Relaxed structures: Zr4S2Se3Te3

One point defect at a time was put into Zr4S2Se3Te3: Se vacancy (site 3 of 3); Zr vacancy (site 1 of 4). The perfect cell has 48 atoms. Its lattice was held, and the atoms relaxed.

Zr4S2Se3Te3 (P3m1), relaxed in rVV10:
{"group": "P3m1", "cell": {"a": 3.794, "c": 26.185}, "sites": [["S", "1b", "1/3", "2/3", 0.1889], ["S", "1b", "1/3", "2/3", 0.557], ["Se", "1b", "1/3", "2/3", 0.0666], ["Se", "1c", "2/3", "1/3", 0.3014], ["Se", "1c", "2/3", "1/3", 0.9514], ["Te", "1b", "1/3", "2/3", 0.6866], ["Te", "1c", "2/3", "1/3", 0.4381], ["Te", "1c", "2/3", "1/3", 0.8147], ["Zr", "1b", "1/3", "2/3", 0.3622], ["Zr", "1b", "1/3", "2/3", 0.8906], ["Zr", "1c", "2/3", "1/3", 0.1331], ["Zr", "1c", "2/3", "1/3", 0.6094]]}

A neutral Se vacancy (site 3 of 3) in Zr4S2Se3Te3 (P3m1), 48-atom cell, spin-polarized, relaxed in r2SCAN+rVV10:
{"group": "P3m1", "cell": {"a": 7.494, "c": 26.715}, "sites": [["S", "1c", "2/3", "1/3", 0.1872], ["S", "1c", "2/3", "1/3", 0.5593], ["S", "3d", 0.1661, 0.3321, 0.559], ["S", "3d", 0.1661, 0.3322, 0.1878], ["Se", "1a", 0, 0, 0.9497], ["Se", "1c", "2/3", "1/3", 0.0684], ["Se", "3d", 0.0001, 0.5001, 0.9498], ["Se", "3d", 0.1667, 0.3334, 0.0689], ["Se", "3d", 0.5054, 0.0108, 0.3014], ["Te", "1a", 0, 0, 0.4097], ["Te", "1a", 0, 0, 0.8173], ["Te", "1c", "2/3", "1/3", 0.6854], ["Te", "3d", 0.1668, 0.3335, 0.6854], ["Te", "3d", 0.5001, 0.0002, 0.8173], ["Te", "3d", 0.5006, 0.0013, 0.4399], ["Zr", "1a", 0, 0, 0.1335], ["Zr", "1a", 0, 0, 0.6106], ["Zr", "1c", "2/3", "1/3", 0.365], ["Zr", "1c", "2/3", "1/3", 0.8909], ["Zr", "3d", 0.0001, 0.5, 0.6111], ["Zr", "3d", 0.1667, 0.3334, 0.8906], ["Zr", "3d", 0.1926, 0.3853, 0.3638], ["Zr", "3d", 0.5001, 0.0001, 0.1322]]}

A neutral Se vacancy (site 3 of 3) in Zr4S2Se3Te3 (P3m1), 48-atom cell, spin-polarized, relaxed in rVV10:
{"group": "P3m1", "cell": {"a": 7.587, "c": 26.185}, "sites": [["S", "1c", "2/3", "1/3", 0.1882], ["S", "1c", "2/3", "1/3", 0.5574], ["S", "3d", 0.1658, 0.3315, 0.5568], ["S", "3d", 0.1667, 0.3335, 0.1904], ["Se", "1a", 0, 0, 0.9521], ["Se", "1c", "2/3", "1/3", 0.0661], ["Se", "3d", 0.001, 0.5005, 0.9523], ["Se", "3d", 0.1657, 0.3313, 0.068], ["Se", "3d", 0.506, 0.012, 0.2989], ["Te", "1a", 0, 0, 0.4096], ["Te", "1a", 0, 0, 0.8153], ["Te", "1c", "2/3", "1/3", 0.6869], ["Te", "3d", 0.1666, 0.3332, 0.6867], ["Te", "3d", 0.5002, 0.0004, 0.4417], ["Te", "3d", 0.5004, 0.0009, 0.8156], ["Zr", "1a", 0, 0, 0.1385], ["Zr", "1a", 0, 0, 0.6084], ["Zr", "1c", "2/3", "1/3", 0.3646], ["Zr", "1c", "2/3", "1/3", 0.8926], ["Zr", "3d", 0.0002, 0.5001, 0.61], ["Zr", "3d", 0.1667, 0.3334, 0.8911], ["Zr", "3d", 0.1931, 0.3862, 0.3628], ["Zr", "3d", 0.5001, 0.0003, 0.132]]}

A neutral Zr vacancy (site 1 of 4) in Zr4S2Se3Te3 (P3m1), 48-atom cell, relaxed in r2SCAN+rVV10:
{"group": "P3m1", "cell": {"a": 7.494, "c": 26.715}, "sites": [["S", "1c", "2/3", "1/3", 0.1889], ["S", "1c", "2/3", "1/3", 0.553], ["S", "3d", 0.1652, 0.3304, 0.1874], ["S", "3d", 0.1683, 0.3366, 0.5592], ["Se", "1a", 0, 0, 0.3024], ["Se", "1a", 0, 0, 0.9507], ["Se", "1c", "2/3", "1/3", 0.0704], ["Se", "3d", 0.0008, 0.5004, 0.3021], ["Se", "3d", 0.0017, 0.5009, 0.9515], ["Se", "3d", 0.1684, 0.3369, 0.0688], ["Te", "1a", 0, 0, 0.4352], ["Te", "1a", 0, 0, 0.8181], ["Te", "1c", "2/3", "1/3", 0.6811], ["Te", "3d", 0.1994, 0.3988, 0.6884], ["Te", "3d", 0.5003, 0.0005, 0.4345], ["Te", "3d", 0.5012, 0.0024, 0.8192], ["Zr", "1a", 0, 0, 0.1289], ["Zr", "1c", "2/3", "1/3", 0.3608], ["Zr", "1c", "2/3", "1/3", 0.8938], ["Zr", "3d", 0.0035, 0.5018, 0.6028], ["Zr", "3d", 0.1665, 0.333, 0.3617], ["Zr", "3d", 0.1668, 0.3335, 0.892], ["Zr", "3d", 0.5, 0.0001, 0.1347]]}

A neutral Zr vacancy (site 1 of 4) in Zr4S2Se3Te3 (P3m1), 48-atom cell, relaxed in rVV10:
{"group": "P3m1", "cell": {"a": 7.587, "c": 26.185}, "sites": [["S", "1c", "2/3", "1/3", 0.1917], ["S", "1c", "2/3", "1/3", 0.5519], ["S", "3d", 0.1639, 0.3278, 0.1886], ["S", "3d", 0.1678, 0.3355, 0.5577], ["Se", "1a", 0, 0, 0.301], ["Se", "1a", 0, 0, 0.9521], ["Se", "1c", "2/3", "1/3", 0.0699], ["Se", "3d", 0.0033, 0.5017, 0.9537], ["Se", "3d", 0.0041, 0.502, 0.2998], ["Se", "3d", 0.1702, 0.3404, 0.0668], ["Te", "1a", 0, 0, 0.4386], ["Te", "1a", 0, 0, 0.8151], ["Te", "1c", "2/3", "1/3", 0.6833], ["Te", "3d", 0.1969, 0.3938, 0.6897], ["Te", "3d", 0.5016, 0.0031, 0.4362], ["Te", "3d", 0.5023, 0.0047, 0.8173], ["Zr", "1a", 0, 0, 0.1245], ["Zr", "1c", "2/3", "1/3", 0.3566], ["Zr", "1c", "2/3", "1/3", 0.8954], ["Zr", "3d", 0, 0.5, 0.137], ["Zr", "3d", 0.0041, 0.502, 0.6022], ["Zr", "3d", 0.1662, 0.3323, 0.3626], ["Zr", "3d", 0.1668, 0.3336, 0.8919]]}
